Computed properties of CrAl2ScN (P4/mmm)

CrAl2ScN was built from MoFe2GaN (P4/mmm) by replacing Ga by Sc, then replacing Mo by Cr, then replacing Fe by Al.

How was it computed?
The geometry is from PBEsol (our DFT code, 420 eV cutoff) under symmetry constraints. Values from the hybrid HSE06 (our DFT code) and the machine-learned potential PET-OMat-S follow a separate relaxation.

Computing times, on virtual CPUs of a shared AMD EPYC server
Method | k-points | One run
PBEsol (our DFT code) | 9×9×4 | 52 s on 1 CPU
HSE06 (our DFT code) | 9×9×4 | 69 s on 8 CPUs
PET-OMat-S | n/a | under 1 s on 1 CPU
PBEsol+DMFT (w2dynamics) | 14×12×12 | not given
One run is the wall time to compute the 10-atom cell from scratch, at fixed geometry with those k-points, plus any analysis of its bands, orbitals and charges, which differs between methods. DMFT's k-points and times are for primitive cells, which can have fewer atoms, and one run covers its bands and all the iterations of its loop.

A machine-learned potential finds that this structure, once disturbed, distorts and gains at least 325 meV per atom. HSE06 tends to make a metal's bands too wide and its moments too large, so a GGA is often nearer to measurement. The spins were started parallel, and another order may lie lower.

What does the calculation predict?
Property | PBEsol | HSE06 | PET-OMat-S
Formation energy (eV/atom) | −0.134 | n/a | −0.136
Spin moment per atom (μB) | 0.10 | 0.50 | n/a
Volume per atom (Å³) | 13.62 | n/a | 14.08
Bulk modulus (GPa) | n/a | n/a | 104

It has no band gap in PBEsol, and the states at the Fermi level are mainly Cr d and Sc d. It has none in HSE06 either. With 11×11×6 k-points in place of 9×9×4, PBEsol gives a spin moment per atom of 0.07 μB. Local-orbital LDA in the program CP2K has no result, as it failed a test of convergence. r2SCAN in our DFT code has no result, as it relaxes the crystal to another structure. Dynamical mean-field theory (PBEsol+DMFT in w2dynamics; U = 5.7 eV and J = 0.7 eV on Cr d; a static U of 6 eV on N p) describes the paramagnet at 600 K. Such results depend on U and J, and some true Mott insulators stay metals. The paramagnet is a metal whose quasiparticles are damped, so its mass enhancement is rough. It has a mass enhancement of 1.9 and unscreened d moments of up to 1.4 μB.

What is known of its stability?
At 0 K, HSE06 finds it unstable, with imaginary vibration at the zone centre (down to 174i cm⁻¹).

Where are the atoms?
The crystal is tetragonal (P4/mmm). Its 10-atom cell in extended XYZ format, in Å:
10
Lattice="4.2353 0 0 0 4.2353 0 0 0 7.5914" pbc="T T T"
N 0 0 1.898
N 0 0 5.694
Al 0 2.118 1.898
Al 2.118 0 1.898
Al 0 2.118 5.694
Al 2.118 0 5.694
Sc 2.118 2.118 0
Sc 2.118 2.118 3.796
Cr 0 0 0
Cr 0 0 3.796